Tetragonal TiV4Pt5 from first principles

The starting structure is a calculated one from the Alexandria database (agm006110670).

The geometry is from r2SCAN (our DFT code, 500 eV cutoff) under symmetry constraints. Single-point runs followed with the hybrid HSE06 (our DFT code). Values from PBEsol (our DFT code) and the machine-learned potential MACE-MPA-0 follow a separate relaxation.

Computing times, on virtual CPUs of a shared AMD EPYC server
Method | k-points | One run
r2SCAN (our DFT code) | 12×12×2 | 58 s on 1 CPU
r2SCAN (VASP) | 12×12×2 | not given
PBEsol (our DFT code) | 12×12×2 | 41 s on 1 CPU
MS1 (VASP) | 12×12×2 | not given
r2SCAN+SOC (our DFT code) | 12×12×2 | 1.9 min on 2 CPUs
HSE06 (our DFT code) | 11×11×2 | 41 s on 8 CPUs
MACE-MPA-0 | n/a | under 1 s on 1 CPU
One run is the wall time to compute the 10-atom cell from scratch, at fixed geometry with those k-points, plus any analysis of its bands, orbitals and charges, which differs between methods.

HSE06 tends to make a metal's bands too wide and its moments too large, so a GGA is often nearer to measurement. The density of states is a broadened average over interpolated bands, and can be 20% or more from the value at the Fermi level itself.

Formation energy (eV/atom): r2SCAN gives −0.679, PBEsol gives −0.648, MACE-MPA-0 gives −0.616
Volume per atom (Å³): r2SCAN gives 14.23, PBEsol gives 13.99, MACE-MPA-0 gives 14.50
Bulk modulus (GPa): PBEsol gives 260, MACE-MPA-0 gives 234
Density of states at E_F (states/eV per atom): r2SCAN gives 0.70, HSE06 gives 0.53, PBEsol gives 0.75
Shear modulus (GPa): PBEsol gives 145, MACE-MPA-0 gives 115
Debye temperature from elasticity (K): PBEsol gives 434, MACE-MPA-0 gives 390
Highest phonon at Γ (cm⁻¹): PBEsol gives 310, MACE-MPA-0 gives 269

It has no band gap in r2SCAN. It has none in HSE06 either.

At 0 K, PBEsol finds no imaginary vibration at the zone centre.

The crystal is tetragonal (P4/mmm). Its primitive cell in extended XYZ format, in Å:
10
Lattice="2.7038 0 0 0 2.7038 0 0 0 19.4593" pbc="T T T"
Ti 0 0 0
V 0 0 3.926
V 0 0 15.533
V 0 0 7.797
V 0 0 11.662
Pt 1.352 1.352 9.73
Pt 1.352 1.352 2.022
Pt 1.352 1.352 17.437
Pt 1.352 1.352 5.869
Pt 1.352 1.352 13.591